Cu6Cl5I (Cmmm)

Cu6Cl5I was derived from Na6Cl5I (Cmmm; itself made from NaCl by substitution) by replacing Na by Cu.

Method
The geometry is from PBEsol (VASP, 520 eV cutoff) under symmetry constraints. Values from the machine-learned potential PET-OMat-S follow a separate relaxation.

Computing times, on virtual CPUs of a shared server
Method | k-points | One run
PBEsol (VASP) | 4×4×4 | 4.6 min on 2 CPUs
PET-OMat-S | n/a | under 1 s on 1 CPU
One run is the wall time to compute the 12-atom cell from scratch, at fixed geometry with those k-points, plus any analysis of its bands, orbitals and charges, which differs between methods.

A machine-learned potential finds that this structure, once disturbed, distorts and gains at least 167 meV per atom. The formation energy's elemental references include the I2 molecule.

Structure
{"space_group": "Cmmm (No. 65)", "abc_angstrom": [5.233, 14.982, 5.197], "angles": [90, 90, 90], "sites": [["Cu", "2a", 0, 0, 0], ["Cu", "4i", 0, 0.336, 0], ["Cu", "4j", 0, 0.1767, 0.5], ["Cu", "2c", 0, 0.5, 0.5], ["Cl", "4j", 0, 0.3323, 0.5], ["Cl", "2b", 0, 0.5, 0], ["Cl", "4i", 0, 0.1742, 0], ["I", "2d", 0, 0, 0.5]]}

Properties
Formation energy (eV/atom): PBEsol gives −0.218, PET-OMat-S gives −0.287
Volume per atom (Å³): PBEsol gives 16.98, PET-OMat-S gives 18.12

It has no band gap in PBEsol.

Stability
At 0 K, PET-OMat-S finds it unstable, with imaginary vibration at the zone centre (down to 90i cm⁻¹).